KCu3S2 (R-3m)

This crystal was modelled from NaCu3Te2 (R3m) by replacing Te by S, then replacing Na by K.

r2SCAN: meta-GGA DFT (VASP), gave the structure
HSE06: hybrid DFT (VASP), at the r2SCAN geometry
PBEsol: plane-wave DFT (GPAW), relaxed for itself
PET-OMAD-S: machine-learned potential, relaxed for itself

Computing times, on virtual CPUs of a shared Intel Xeon server
Method | k-points | One run
r2SCAN (VASP) | 12×12×12 | not given
r2SCAN (GPAW) | 12×12×12 | 25 min on 8 CPUs
PBEsol (GPAW) | 12×12×12 | 4.4 min on 8 CPUs
r2SCAN-L (VASP) | 12×12×12 | not given
HSE06 (VASP) | 10×10×10 | not given
PET-OMAD-S | n/a | under 1 s on 1 CPU
One run is the wall time to compute the 6-atom cell from scratch, at fixed geometry with those k-points, plus any analysis of its bands, orbitals and charges, which differs between methods. HSE06 (VASP) takes its exact exchange from every second k-point along each axis.

A machine-learned potential finds that this structure, once disturbed, distorts and gains at least 134 meV per atom. The formation energy's elemental references include the S8 molecule. The density of states is a broadened average over interpolated bands, and can be 20% or more from the value at the Fermi level itself.

data_KCu3S2
_symmetry_space_group_name_H-M 'R-3m'
_symmetry_Int_Tables_number 166
_cell_length_a 3.966
_cell_length_b 3.966
_cell_length_c 23.894
_cell_angle_alpha 90
_cell_angle_beta 90
_cell_angle_gamma 120
loop_
_atom_site_label
_atom_site_fract_x
_atom_site_fract_y
_atom_site_fract_z
K1 0 0 0
Cu1 0 0 0.1289
Cu2 0 0 0.5
S1 0 0 0.2359

At 0 K, PET-OMAD-S finds it unstable against strain.

Method | Band gap (eV) | Formation energy (eV/atom) | Volume per atom (Å³) | Density of states at E_F (states/eV per atom)
r2SCAN | 0.26 | −0.413 | 18.08 | n/a
HSE06 | 1.17 | n/a | n/a | n/a
PBEsol | 0.00 | −0.337 | 17.76 | 0.13
PET-OMAD-S | n/a | −0.330 | 17.60 | n/a

A sample of this composition has been made, with a cell that fits C2/m (Burschka et al., 1977).